Computed properties of Zn8S3SeTe4 (P3m1)

This crystal was built from Cd8S3SeTe4 (P3m1; itself made from Cd2STe by substitution) by replacing Cd by Zn.

How was it computed?
Structure relaxed by r2SCAN in our DFT code. Also run on that structure: the hybrid HSE06 (our DFT code).

Computing times, on virtual CPUs of a shared Intel Xeon server
Method | k-points | One run
r2SCAN (our DFT code) | 7×7×1 | 2.3 min on 1 CPU
GLLB-SC (GPAW) | 7×7×1 | not given
HSE06 (our DFT code) | 4×4×1 | 2 min on 2 CPUs
LC-ωPBE (VASP) | 4×4×1 | not given
One run is the wall time to compute the 16-atom cell from scratch, at fixed geometry with those k-points, plus any analysis of its bands, orbitals and charges, which differs between methods.

Spin-orbit coupling is left out of the properties listed below, though the crystal holds Te. The formation energy's elemental references include the S8 molecule. For the thermal conductivity, force constants were fitted to randomly displaced supercells, with k-meshes of their own, for the phonons' Boltzmann equation with three-phonon, four-phonon and isotope scattering. The crystal is perfect, ordered and at its 0 K volume, and conduction and scattering by electrons are left out. With r2SCAN or PBEsol, half of about 90 measured crystals came within a fifth and nine in ten within a factor of 2, not counting the softest and most anharmonic, for which no value is given. A random alloy can conduct several times less than an ordered one, and tens of times less if its masses differ widely. A learned potential lacks long-range dipole forces, and is typically 10 to 25% from DFT.

Where are the atoms?
data_Zn8S3SeTe4
_symmetry_space_group_name_H-M 'P3m1'
_symmetry_Int_Tables_number 156
_cell_length_a 4.093
_cell_length_b 4.093
_cell_length_c 26.896
_cell_angle_alpha 90
_cell_angle_beta 90
_cell_angle_gamma 120
loop_
_atom_site_label
_atom_site_fract_x
_atom_site_fract_y
_atom_site_fract_z
S1 0 0 0.0286
S2 0 0 0.533
S3 0 0 0.7808
Se1 0 0 0.2811
Zn1 0 0 0.1152
Zn2 0.3333 0.6667 0.0044
Zn3 0 0 0.3721
Zn4 0.3333 0.6667 0.2521
Zn5 0 0 0.6196
Zn6 0.3333 0.6667 0.5088
Zn7 0 0 0.8674
Zn8 0.3333 0.6667 0.7566
Te1 0.3333 0.6667 0.1539
Te2 0.3333 0.6667 0.4104
Te3 0.3333 0.6667 0.6582
Te4 0.3333 0.6667 0.906

What is known of its stability?
At 0 K, r2SCAN finds no imaginary vibration at the zone centre.

What does the calculation predict?
Method | Band gap (eV) | Formation energy (eV/atom) | Volume per atom (Å³) | Mean lattice thermal conductivity at 300 K (W/(m K))
r2SCAN | 0.80 | −0.686 | 24.39 | 7.89
HSE06 | 1.29 | n/a | n/a | n/a

In r2SCAN the gap is direct; the valence edge is mainly Te p; the conduction edge is mainly Zn s. LC-ωPBE typically makes a semiconductor's gap 4.5 eV too wide. The hybrid LC-ωPBE in the program VASP disagrees on the band gap, giving 5.96 eV. Local-orbital LDA in the program CP2K disagrees on the band gap, giving 0.15 eV.